Relaxed structures from a DFT study of Ga on Ge's site in GeO2 (P42/mnm)

They can include metastable forms and reference structures, such as a clean host or a free molecule. Learned potentials proposed many of the starting structures, and made any amorphous part.

A periodic cell (GaGe31O64, net moment 1 μB), relaxed in DD-RSH-CAM:
96
Lattice="0 8.8233 -5.7402 8.8233 0 -5.7402 -8.8233 0 -5.7402" pbc="T T T"
O 0.89 7.934 -15.718
O -1.332 7.475 -14.358
O 0.85 3.564 -12.924
O -0.848 5.266 -12.92
Ge -2.201 6.615 -12.917
Ge 2.197 6.627 -12.922
O -3.555 7.971 -12.912
O 0.829 7.995 -12.914
O 5.26 7.974 -12.924
O -1.35 3.049 -11.486
O 3.069 3.079 -11.483
Ge -0.001 4.407 -11.485
Ge 4.4 4.424 -11.478
O -3.051 5.758 -11.483
O 1.352 5.772 -11.49
O 5.745 5.755 -11.483
O -5.773 7.465 -11.463
O -1.357 7.465 -11.481
O 3.052 7.471 -11.49
Ge 2.207 2.219 -10.059
O -5.221 5.222 -10.051
Ge 6.605 6.617 -10.058
O 0.852 7.972 -10.051
O -0.871 0.872 -9.978
Ge -2.198 2.199 -10.038
O -3.548 3.549 -10.049
O 0.848 3.564 -10.045
O 5.252 3.572 -10.043
O -0.85 5.258 -10.049
O 3.553 5.271 -10.044
Ge -6.502 6.502 -10.047
Ge -2.203 6.61 -10.043
Ge 2.204 6.62 -10.049
O -3.563 7.966 -10.049
O 5.26 7.975 -10.045
O 1.349 1.333 -8.618
O -3.067 1.363 -8.596
O 5.743 1.372 -8.628
O -5.755 3.055 -8.609
O -1.362 3.068 -8.596
O 3.047 3.054 -8.614
O 7.452 3.081 -8.628
Ge -4.388 4.388 -8.598
Ge 0.003 4.413 -8.609
Ge 4.402 4.421 -8.613
O -7.46 5.764 -8.628
O -3.055 5.755 -8.609
O 1.361 5.757 -8.617
O 5.77 5.777 -8.614
O -5.763 7.46 -8.628
O -1.363 7.458 -8.616
O 3.066 7.463 -8.618
Ge 4.41 8.821 -8.609
Ge -0.081 0.082 -8.542
O -5.26 0.844 -7.174
O 3.558 0.848 -7.18
Ge -6.614 2.204 -7.169
Ge -2.228 2.228 -7.165
Ge 2.209 2.201 -7.176
Ge 6.624 2.2 -7.194
O -3.562 3.563 -7.166
O 0.853 3.555 -7.172
O 5.267 3.557 -7.191
O -5.266 5.267 -7.189
O -0.843 5.261 -7.174
O 3.559 5.265 -7.171
Ge -2.203 6.614 -7.17
Ge 2.175 6.649 -7.184
O 0.858 7.966 -7.23
O -0.878 0.878 -7.125
Ga 8.748 0.075 -5.803
Ge 4.438 4.386 -5.762
Ge -4.41 0.005 -5.738
Ge 0 0 -5.717
Ge 4.417 0.002 -5.745
O -7.434 1.377 -5.731
O -3.069 1.366 -5.736
O 1.358 1.357 -5.74
O 5.775 1.35 -5.745
O -1.365 3.07 -5.736
O 3.066 3.052 -5.743
Ge -0.005 4.41 -5.738
O 1.359 5.774 -5.723
O -1.377 7.434 -5.731
O -5.267 0.849 -4.305
O -0.853 0.854 -4.312
O 3.566 0.85 -4.309
Ge -2.214 2.214 -4.308
Ge 2.214 2.203 -4.303
O 0.858 3.563 -4.309
O -0.848 5.268 -4.306
Ge -4.404 0.01 -2.877
Ge 0.001 -0.001 -2.875
O 1.366 1.363 -2.876
Ge -0.009 4.404 -2.877
O -0.892 0.893 -1.537
